Crystal record: MoWAl10 (P321)

MoWAl10 was derived from WAl5 (P6322) by making a 2 + 2 superlattice of W and Mo (0001) planes.

Structure relaxed by r2SCAN in our DFT code. Relaxed separately: the hybrid HSE06 (our DFT code) and PBEsol (our DFT code).

Computing times, on virtual CPUs of a shared AMD EPYC server
Method | k-points | One run
r2SCAN (our DFT code) | 8×8×2 | 83 s on 1 CPU
r2SCAN (VASP) | 8×8×2 | not given
PBEsol (our DFT code) | 8×8×2 | 62 s on 1 CPU
mBEEF (VASP) | 8×8×2 | not given
rSCAN (VASP) | 8×8×2 | not given
HSE06 (our DFT code) | 8×8×2 | 77 s on 8 CPUs
One run is the wall time to compute the 24-atom cell from scratch, at fixed geometry with those k-points, plus any analysis of its bands, orbitals and charges, which differs between methods.

HSE06 tends to make a metal's bands too wide and its moments too large, so a GGA is often nearer to measurement. The density of states is a broadened average over interpolated bands, and can be 20% or more from the value at the Fermi level itself. The k-mesh alone can make changes of about 3% in the density of states, so its trend here is hardly resolved.

Method | Formation energy (eV/atom) | Volume per atom (Å³) | Bulk modulus (GPa) | Density of states within 0.4 eV of E_F (states/eV per atom)
r2SCAN | −0.226 | 15.12 | n/a | 0.18
HSE06 | −0.230 | 15.16 | 134 | 0.15
PBEsol | −0.200 | 15.15 | 130 | 0.19

It has no band gap in r2SCAN, and the states at the Fermi level are mainly Al p, Mo d and W d. It has none in HSE06 either. The force field EAM disagrees on the bulk modulus, giving 69 GPa.

At 0 K, PBEsol finds no imaginary vibration at the zone centre.

The crystal is trigonal (P321). Its primitive cell in extended XYZ format, in Å:
24
Lattice="4.8706 0 0 -2.4353 4.218 0 0 0 17.6642" pbc="T T T"
Al 0 0 2.212
Al 0 0 11.037
Al 0 0 6.62
Al 0 0 15.46
Al 2.435 1.406 6.62
Al 2.435 1.406 15.46
Al 0 2.812 2.212
Al 0 2.812 11.036
Al -0.818 1.423 0.005
Al 4.047 1.42 8.827
Al 3.226 0 4.416
Al 3.231 0 13.248
Al 1.612 2.798 0.005
Al 1.617 2.795 8.827
Al -1.613 2.794 4.416
Al -1.615 2.798 13.248
Al -0.793 4.215 0.005
Al 1.642 0.003 8.827
Al 0.822 1.424 4.416
Al 0.82 1.42 13.248
Mo 2.435 1.406 2.203
Mo 0 2.812 6.63
W 2.435 1.406 11.045
W 0 2.812 15.452